Relaxed structures: Ga5Al3N4P4

In Ga5Al3N4P4, one P atom in 8 (site 2 of 4) was replaced by S or As. All runs used one cell of 32 atoms, in which the atoms and the lattice relaxed.

Ga5Al3N4P4 (Pm), relaxed in r2SCAN:
{"group": "Pm", "cell": {"a": 6.072, "b": 3.5, "c": 11.529, "beta": 90.01}, "sites": [["Al", "1a", 0.8319, 0, 0.0448], ["Al", "1b", 0.6644, 0.5, 0.2473], ["Al", "1b", 0.6728, 0.5, 0.7496], ["Ga", "1a", 0.1611, 0, 0.7495], ["Ga", "1a", 0.1708, 0, 0.2477], ["Ga", "1a", 0.8325, 0, 0.4593], ["Ga", "1b", 0.3322, 0.5, 0.033], ["Ga", "1b", 0.3349, 0.5, 0.4633], ["N", "1a", 0.1596, 0, 0.0804], ["N", "1a", 0.8232, 0, 0.2885], ["N", "1b", 0.3419, 0.5, 0.2926], ["N", "1b", 0.6736, 0.5, 0.0843], ["P", "1a", 0.1646, 0, 0.5457], ["P", "1a", 0.8315, 0, 0.8381], ["P", "1b", 0.3358, 0.5, 0.8294], ["P", "1b", 0.669, 0.5, 0.5463]]}

Ga5Al3N4P4 (Pm), relaxed in PBEsol:
{"group": "Pm", "cell": {"a": 6.061, "b": 3.49, "c": 11.536, "beta": 90.02}, "sites": [["Al", "1a", 0.8314, 0, 0.0464], ["Al", "1b", 0.6638, 0.5, 0.2478], ["Al", "1b", 0.6736, 0.5, 0.7486], ["Ga", "1a", 0.1596, 0, 0.7496], ["Ga", "1a", 0.1713, 0, 0.2478], ["Ga", "1a", 0.8339, 0, 0.4578], ["Ga", "1b", 0.3325, 0.5, 0.0332], ["Ga", "1b", 0.335, 0.5, 0.463], ["N", "1a", 0.1604, 0, 0.0802], ["N", "1a", 0.8239, 0, 0.2872], ["N", "1b", 0.3411, 0.5, 0.2927], ["N", "1b", 0.6721, 0.5, 0.0842], ["P", "1a", 0.1645, 0, 0.5465], ["P", "1a", 0.8307, 0, 0.8397], ["P", "1b", 0.3365, 0.5, 0.8296], ["P", "1b", 0.6698, 0.5, 0.5457]]}

Ga5Al3N4P4 (Pm), relaxed in r2SCAN+D3(BJ)-ATM:
{"group": "Pm", "cell": {"a": 6.051, "b": 3.489, "c": 11.5, "beta": 90.01}, "sites": [["Al", "1a", 0.8319, 0, 0.0449], ["Al", "1b", 0.6644, 0.5, 0.2474], ["Al", "1b", 0.6729, 0.5, 0.7495], ["Ga", "1a", 0.161, 0, 0.7494], ["Ga", "1a", 0.1707, 0, 0.2477], ["Ga", "1a", 0.8326, 0, 0.4591], ["Ga", "1b", 0.3323, 0.5, 0.033], ["Ga", "1b", 0.3349, 0.5, 0.4633], ["N", "1a", 0.1598, 0, 0.0803], ["N", "1a", 0.8234, 0, 0.2883], ["N", "1b", 0.3417, 0.5, 0.2925], ["N", "1b", 0.6733, 0.5, 0.0842], ["P", "1a", 0.1646, 0, 0.546], ["P", "1a", 0.8314, 0, 0.8384], ["P", "1b", 0.3358, 0.5, 0.8296], ["P", "1b", 0.6691, 0.5, 0.5464]]}

Ga5Al3N4P4 (Pm), relaxed in HSE06:
{"group": "Pm", "cell": {"a": 6.071, "b": 3.508, "c": 11.501, "beta": 90.01}, "sites": [["Al", "1a", 0.8322, 0, 0.955], ["Al", "1b", 0.6643, 0.5, 0.7527], ["Al", "1b", 0.6734, 0.5, 0.2498], ["Ga", "1a", 0.1612, 0, 0.25], ["Ga", "1a", 0.1705, 0, 0.7525], ["Ga", "1a", 0.832, 0, 0.5405], ["Ga", "1b", 0.333, 0.5, 0.9673], ["Ga", "1b", 0.3343, 0.5, 0.5363], ["N", "1a", 0.1605, 0, 0.9197], ["N", "1a", 0.8243, 0, 0.7122], ["N", "1b", 0.341, 0.5, 0.7077], ["N", "1b", 0.6728, 0.5, 0.9157], ["P", "1a", 0.1646, 0, 0.4545], ["P", "1a", 0.8306, 0, 0.1615], ["P", "1b", 0.3359, 0.5, 0.1707], ["P", "1b", 0.6693, 0.5, 0.4538]]}

Ga5Al3N4P4 (Pm), relaxed in PBE0:
{"group": "Pm", "cell": {"a": 6.068, "b": 3.506, "c": 11.499, "beta": 90.01}, "sites": [["Al", "1a", 0.8322, 0, 0.9551], ["Al", "1b", 0.6643, 0.5, 0.7527], ["Al", "1b", 0.6734, 0.5, 0.2499], ["Ga", "1a", 0.1613, 0, 0.25], ["Ga", "1a", 0.1705, 0, 0.7526], ["Ga", "1a", 0.832, 0, 0.5405], ["Ga", "1b", 0.3331, 0.5, 0.9674], ["Ga", "1b", 0.3342, 0.5, 0.5362], ["N", "1a", 0.1606, 0, 0.9198], ["N", "1a", 0.8245, 0, 0.712], ["N", "1b", 0.3409, 0.5, 0.7076], ["N", "1b", 0.6728, 0.5, 0.9157], ["P", "1a", 0.1646, 0, 0.4544], ["P", "1a", 0.8307, 0, 0.1616], ["P", "1b", 0.3359, 0.5, 0.1707], ["P", "1b", 0.6691, 0.5, 0.4538]]}

S substituting for P (site 2 of 4) in Ga5Al3N4P4 (Pm), 1 in 8, relaxed in r2SCAN:
32
Lattice="0 6.9982 0 -6.0649 3.4991 0.0035 -0.0066 -3.4991 11.584" pbc="T T T"
P -1.033 3.489 1.869
P -1.033 7.008 1.869
P -4.002 1.75 1.963
S -4.057 5.249 1.983
Al -1.977 1.75 2.943
Al -1.997 5.249 2.898
Ga -5.122 3.435 2.959
Ga -5.122 7.062 2.959
P -2.017 5.249 5.232
P -2.012 1.75 5.27
P -5.07 3.5 5.292
P -5.07 6.997 5.292
Ga -4.027 5.249 6.245
Ga -1.032 -0.006 6.278
Ga -4.032 1.75 6.254
Ga -1.032 3.505 6.278
N -1.092 -0.001 8.241
N -3.981 1.75 8.219
N -1.092 3.501 8.241
N -3.981 5.249 8.202
Al -2.029 1.75 8.714
Ga -5.03 3.509 8.702
Al -2.038 5.249 8.721
Ga -5.03 6.989 8.702
N -1.963 -1.75 10.607
N -1.968 1.75 10.612
N -5.1 0.004 10.657
N -5.1 3.496 10.657
Al -1.011 -0.009 11.041
Ga -4.05 1.75 11.048
Al -1.011 3.508 11.041
Ga -4.054 5.249 11.165

S substituting for P (site 2 of 4) in Ga5Al3N4P4 (Pm), 1 in 8, relaxed in PBEsol:
32
Lattice="0 6.9835 0 -6.0484 3.4918 0.005 -0.0094 -3.4918 11.5783" pbc="T T T"
P -1.034 3.481 1.851
P -1.034 6.994 1.851
P -3.977 1.746 1.959
S -4.049 5.238 1.974
Al -1.988 5.238 2.901
Al -1.957 1.746 2.956
Ga -5.111 3.424 2.952
Ga -5.111 7.051 2.952
P -2.011 5.238 5.235
P -2.006 1.746 5.279
P -5.061 3.494 5.282
P -5.061 6.981 5.282
Ga -4.02 5.238 6.243
Ga -1.027 -0.007 6.289
Ga -4.03 1.746 6.251
Ga -1.027 3.499 6.289
N -3.98 1.746 8.215
N -3.979 5.238 8.2
N -1.083 -0.002 8.254
N -1.083 3.494 8.254
Al -2.03 1.746 8.705
Ga -5.018 3.5 8.699
Al -2.038 5.238 8.712
Ga -5.018 6.976 8.699
N -1.972 -1.746 10.605
N -1.977 1.746 10.61
N -5.081 0.004 10.658
N -5.081 3.488 10.658
Al -1.014 -0.009 11.02
Al -1.014 3.5 11.02
Ga -4.039 1.746 11.054
Ga -4.039 5.238 11.161

S substituting for P (site 2 of 4) in Ga5Al3N4P4 (Pm), 1 in 8, relaxed in r2SCAN+D3(BJ)-ATM:
32
Lattice="0 6.9743 0 -6.0429 3.4871 0.0037 -0.0069 -3.4871 11.5524" pbc="T T T"
P -1.029 3.477 1.859
P -1.029 6.984 1.859
P -3.985 1.744 1.955
S -4.043 5.231 1.971
Al -1.967 1.744 2.937
Ga -5.103 3.423 2.949
Al -1.989 5.231 2.89
Ga -5.103 7.039 2.949
P -2.009 5.231 5.216
P -2.004 1.744 5.255
P -5.052 3.489 5.275
P -5.052 6.973 5.275
Ga -4.018 1.744 6.237
Ga -4.012 5.231 6.228
Ga -1.028 -0.006 6.264
Ga -1.028 3.494 6.264
N -1.087 -0.002 8.223
N -3.969 1.744 8.198
N -1.087 3.489 8.223
N -3.968 5.231 8.181
Al -2.023 1.744 8.69
Ga -5.013 3.496 8.678
Al -2.032 5.231 8.697
Ga -5.013 6.965 8.678
N -1.961 -1.744 10.58
N -5.08 0.004 10.631
N -1.965 1.744 10.585
N -5.08 3.483 10.631
Al -1.01 -0.009 11.009
Ga -4.035 1.744 11.023
Al -1.01 3.496 11.009
Ga -4.037 5.231 11.136

S substituting for P (site 2 of 4) in Ga5Al3N4P4 (Pm), 1 in 8, relaxed in HSE06:
32
Lattice="0 6.9962 0 -6.0601 3.4981 0.0032 -0.0059 -3.4981 11.5918" pbc="T T T"
P -1.037 3.487 1.86
P -1.037 7.008 1.86
P -3.994 1.749 1.961
S -4.052 5.247 1.98
Al -1.973 1.749 2.945
Al -1.991 5.247 2.899
Ga -5.12 3.434 2.957
Ga -5.12 7.061 2.957
P -2.011 5.247 5.235
P -2.007 1.749 5.275
P -5.065 3.498 5.294
P -5.065 6.996 5.294
Ga -1.03 -0.006 6.294
Ga -4.028 1.749 6.266
Ga -1.03 3.505 6.294
Ga -4.021 5.247 6.254
N -3.982 1.749 8.228
N -3.982 5.247 8.21
N -1.084 -0.002 8.255
N -1.084 3.5 8.255
Al -2.029 1.749 8.722
Ga -5.026 3.508 8.71
Al -2.04 5.247 8.728
Ga -5.026 6.986 8.71
N -1.971 -1.749 10.612
N -1.975 1.749 10.618
N -5.089 0.004 10.664
N -5.089 3.494 10.664
Al -1.01 -0.008 11.036
Al -1.01 3.506 11.036
Ga -4.046 1.749 11.054
Ga -4.048 5.247 11.168

As substituting for P (site 2 of 4) in Ga5Al3N4P4 (Pm), 1 in 8, relaxed in r2SCAN:
32
Lattice="0 7.0101 0 -6.0928 3.505 -0.0015 0.003 -3.505 11.5659" pbc="T T T"
P -1.022 3.499 1.869
P -1.022 7.016 1.869
P -4.049 1.753 1.972
As -4.028 5.258 1.964
Al -2 1.753 2.897
Ga -5.133 3.474 2.926
Al -1.936 5.258 2.92
Ga -5.133 7.041 2.926
P -2.018 1.753 5.248
P -5.093 3.499 5.27
P -2.01 5.258 5.258
P -5.093 7.016 5.27
Ga -4.046 1.753 6.22
Ga -4.048 5.258 6.199
Ga -1.022 0.002 6.263
Ga -1.022 3.503 6.263
N -1.08 0.001 8.229
N -4.004 1.753 8.188
N -1.08 3.504 8.229
N -4.005 5.258 8.17
Al -2.038 1.753 8.702
Ga -5.051 3.513 8.69
Al -2.045 5.258 8.705
Ga -5.051 7.002 8.69
N -1.986 -1.753 10.589
N -5.123 -0.007 10.618
N -1.977 1.753 10.58
N -5.123 3.512 10.618
Al -1.02 0.003 11.04
Al -1.02 3.502 11.04
Ga -4.07 1.753 11.127
Ga -4.075 5.258 11.179

As substituting for P (site 2 of 4) in Ga5Al3N4P4 (Pm), 1 in 8, relaxed in PBEsol:
32
Lattice="0 6.9962 0 -6.0726 3.4981 -0.0008 0.0017 -3.4981 11.5752" pbc="T T T"
P -1.024 3.488 1.851
P -1.024 7.007 1.851
P -4.037 1.749 1.971
As -4.003 5.247 1.967
Al -1.99 1.749 2.913
Ga -5.123 3.468 2.931
Al -1.908 5.247 2.937
Ga -5.123 7.026 2.931
P -2.007 1.749 5.26
P -5.079 3.491 5.268
P -2 5.247 5.271
P -5.079 7.003 5.268
Ga -4.036 1.749 6.23
Ga -4.04 5.247 6.208
Ga -1.016 0.002 6.285
Ga -1.016 3.496 6.285
N -3.998 1.749 8.196
N -3.999 5.247 8.175
N -1.075 0.001 8.251
N -1.075 3.497 8.251
Al -2.038 1.749 8.704
Ga -5.033 3.506 8.695
Al -2.044 5.247 8.706
Ga -5.033 6.989 8.695
N -1.99 -1.749 10.597
N -5.102 -0.007 10.629
N -1.981 1.749 10.589
N -5.102 3.505 10.629
Al -1.02 0.003 11.028
Al -1.02 3.496 11.028
Ga -4.055 1.749 11.132
Ga -4.059 5.247 11.184

As substituting for P (site 2 of 4) in Ga5Al3N4P4 (Pm), 1 in 8, relaxed in r2SCAN+D3(BJ)-ATM:
32
Lattice="0 6.9882 0 -6.0711 3.4941 -0.0014 0.0027 -3.4941 11.5366" pbc="T T T"
P -1.019 3.487 1.861
P -1.019 6.995 1.861
P -4.035 1.747 1.965
As -4.012 5.241 1.958
Al -1.993 1.747 2.891
Ga -5.115 3.464 2.92
Al -1.927 5.241 2.914
Ga -5.115 7.019 2.92
P -2.011 1.747 5.233
P -2.003 5.241 5.243
P -5.075 3.489 5.254
P -5.075 6.994 5.254
Ga -1.019 0.003 6.248
Ga -4.032 1.747 6.205
Ga -1.019 3.492 6.248
Ga -4.034 5.241 6.184
N -1.075 0.001 8.21
N -3.991 1.747 8.169
N -1.075 3.493 8.21
N -3.992 5.241 8.15
Al -2.032 1.747 8.679
Ga -5.035 3.502 8.668
Al -2.038 5.241 8.683
Ga -5.035 6.98 8.668
N -1.981 -1.747 10.563
N -5.104 -0.007 10.593
N -1.973 1.747 10.555
N -5.104 3.501 10.593
Al -1.017 0.003 11.011
Al -1.017 3.491 11.011
Ga -4.055 1.747 11.098
Ga -4.059 5.241 11.15

As substituting for P (site 2 of 4) in Ga5Al3N4P4 (Pm), 1 in 8, relaxed in PBE0:
32
Lattice="0 7.0333 0 -6.086 3.5166 -0.0002 0.0004 -3.5166 11.5271" pbc="T T T"
P -1.028 3.51 1.861
P -1.028 7.04 1.861
P -4.046 1.758 1.969
As -4.025 5.275 1.966
Al -1.993 1.758 2.877
Ga -5.123 3.486 2.905
Al -1.928 5.275 2.898
Ga -5.123 7.064 2.905
P -2.013 1.758 5.232
P -2.007 5.275 5.24
P -5.087 3.51 5.254
P -5.087 7.04 5.254
Ga -1.025 0.001 6.237
Ga -4.047 1.758 6.194
Ga -1.025 3.515 6.237
Ga -4.05 5.275 6.172
N -4.011 5.275 8.145
N -1.074 0.001 8.207
N -4.009 1.758 8.164
N -1.074 3.516 8.207
Al -2.04 1.758 8.674
Ga -5.052 3.525 8.667
Al -2.047 5.275 8.677
Ga -5.052 7.025 8.667
N -1.984 1.758 10.545
N -1.994 -1.758 10.554
N -5.114 -0.007 10.587
N -5.114 3.524 10.587
Al -1.02 0.003 11.006
Al -1.02 3.513 11.006
Ga -4.062 1.758 11.102
Ga -4.067 5.275 11.151
